Relaxed structures: Ru

Films of Ru with (001) faces were cut to different thicknesses. Each has the bulk's composition, and bare surfaces. The in-plane lattice was held at the bulk's, and all atoms relaxed.

The (001) surface of Ru (Fm-3m), 3.8 Å film, relaxed in PBEsol (VASP):
2
Lattice="2.6645 0 0 0 2.6645 0 0 0 14.8838" pbc="T T F"
Ru 1.332 1.332 6.623
Ru 0 0 8.261

The (001) surface of Ru (Fm-3m), 15.1 Å film, relaxed in PBEsol (VASP):
8
Lattice="2.6645 0 0 0 2.6645 0 0 0 26.1866" pbc="T T F"
Ru 1.332 1.332 6.586
Ru 0 0 8.341
Ru 1.332 1.332 10.299
Ru 0 0 12.124
Ru 1.332 1.332 14.063
Ru 0 0 15.888
Ru 1.332 1.332 17.846
Ru 0 0 19.601

The (001) surface of Ru (Fm-3m), 20.7 Å film, relaxed in PBEsol (VASP):
11
Lattice="2.6645 0 0 0 2.6645 0 0 0 31.838" pbc="T T F"
Ru 1.332 1.332 6.585
Ru 0 0 8.345
Ru 1.332 1.332 10.294
Ru 0 0 12.133
Ru 1.332 1.332 14.041
Ru 0 0 15.919
Ru 1.332 1.332 17.797
Ru 0 0 19.705
Ru 1.332 1.332 21.544
Ru 0 0 23.493
Ru 1.332 1.332 25.253
